Ti4CuInC2 (P-6m2)

The starting structure is a calculated one from the Open Quantum Materials Database.

Method
The geometry is from r2SCAN (our DFT code, 500 eV cutoff) under symmetry constraints. Values from the hybrid HSE06 (our DFT code), PBEsol (our DFT code) and the machine-learned potential PET-OMAD-S follow a separate relaxation.

Computing times, on virtual CPUs of a shared AMD EPYC server
Method | k-points | One run
r2SCAN (our DFT code) | 13×13×3 | 30 s on 1 CPU
PBEsol (our DFT code) | 13×13×3 | 32 s on 1 CPU
MS-B86bl (VASP) | 13×13×3 | not given
SCAN (GPAW) | 13×13×3 | not given
HSE03 (our DFT code) | 11×11×3 | 45 s on 6 CPUs
HSE06 (our DFT code) | 11×11×3 | 49 s on 6 CPUs
PET-OMAD-S | n/a | under 1 s on 1 CPU
One run is the wall time to compute the 8-atom cell from scratch, at fixed geometry with those k-points, plus any analysis of its bands, orbitals and charges, which differs between methods.

The formation energy's elemental references include diamond-cubic C. HSE06 tends to make a metal's bands too wide and its moments too large, so a GGA is often nearer to measurement. The density of states is a broadened average over interpolated bands, and can be 20% or more from the value at the Fermi level itself.

Properties
Method | Formation energy (eV/atom) | Volume per atom (Å³) | Density of states at E_F (states/eV per atom) | Highest phonon at Γ (cm⁻¹)
r2SCAN | −0.647 | 13.96 | 0.74 | n/a
HSE06 | −0.643 | 13.95 | 0.57 | n/a
PBEsol | −0.592 | 13.64 | 0.76 | 639
PET-OMAD-S | −0.616 | 13.62 | n/a | 642

It has no band gap in r2SCAN, and the states at the Fermi level are mainly Ti d. It has none in HSE03 or HSE06 either.

Stability
At 0 K, PBEsol finds it unstable against strain.

Structure
The crystal is hexagonal (P-6m2). Its primitive cell in JSON:
{"lattice_angstrom": [[3.0766, 0.0, 0.0], [-1.5383, 2.6644, 0.0], [0.0, 0.0, 13.6251]], "species": ["C", "C", "Ti", "Ti", "Ti", "Ti", "Cu", "In"], "fractional": [[0.6667, 0.3333, 0.2389], [0.6667, 0.3333, 0.7611], [0.0, 0.0, 0.321], [0.0, 0.0, 0.679], [0.3333, 0.6667, 0.1519], [0.3333, 0.6667, 0.8481], [0.0, 0.0, 0.0], [0.3333, 0.6667, 0.5]]}